Relaxed structures: Ti2Ga2SnGe

A uniaxial stress strained Ti2Ga2SnGe along [110]. Positive strain is tensile. The atoms and the rest of the lattice relaxed, so that the only stress is the imposed one.

Ti2Ga2SnGe (P4mm), -1% uniaxial strain along [110], relaxed in PBEsol (VASP):
{"group": "Cmm2", "cell": {"a": 5.649, "b": 5.71, "c": 6.5}, "sites": [["Ga", "2a", 0, 0, 0.3002], ["Ga", "2b", 0, 0.5, 0.7076], ["Ge", "2a", 0, 0, 0.7023], ["Sn", "2b", 0, 0.5, 0.3071], ["Ti", "4c", 0.25, 0.25, 0.9914]]}

Ti2Ga2SnGe (P4mm), -0.5% uniaxial strain along [110], relaxed in PBEsol (VASP):
{"group": "Cmm2", "cell": {"a": 5.678, "b": 5.708, "c": 6.492}, "sites": [["Ga", "2a", 0, 0, 0.3001], ["Ga", "2b", 0, 0.5, 0.7078], ["Ge", "2a", 0, 0, 0.7026], ["Sn", "2b", 0, 0.5, 0.3068], ["Ti", "4c", 0.25, 0.25, 0.9914]]}

Ti2Ga2SnGe (P4mm), +0.5% uniaxial strain along [110], relaxed in PBEsol (VASP):
{"group": "Cmm2", "cell": {"a": 5.705, "b": 5.735, "c": 6.473}, "sites": [["Ga", "2a", 0, 0, 0.7001], ["Ga", "2b", 0, 0.5, 0.2918], ["Ge", "2a", 0, 0, 0.2968], ["Sn", "2b", 0, 0.5, 0.6939], ["Ti", "4c", 0.25, 0.25, 0.0086]]}

Ti2Ga2SnGe (P4mm), +1% uniaxial strain along [110], relaxed in PBEsol (VASP):
{"group": "Cmm2", "cell": {"a": 5.704, "b": 5.763, "c": 6.463}, "sites": [["Ga", "2a", 0, 0, 0.7002], ["Ga", "2b", 0, 0.5, 0.2916], ["Ge", "2a", 0, 0, 0.2965], ["Sn", "2b", 0, 0.5, 0.6943], ["Ti", "4c", 0.25, 0.25, 0.0086]]}

Ti2Ga2SnGe (P4mm), +1% uniaxial strain along [110], other dimensions held, relaxed in PBEsol (VASP):
{"group": "Cmm2", "cell": {"a": 5.706, "b": 5.763, "c": 6.483}, "sites": [["Ga", "2a", 0, 0, 0.7003], ["Ga", "2b", 0, 0.5, 0.2918], ["Ge", "2a", 0, 0, 0.2965], ["Sn", "2b", 0, 0.5, 0.6942], ["Ti", "4c", 0.25, 0.25, 0.0087]]}
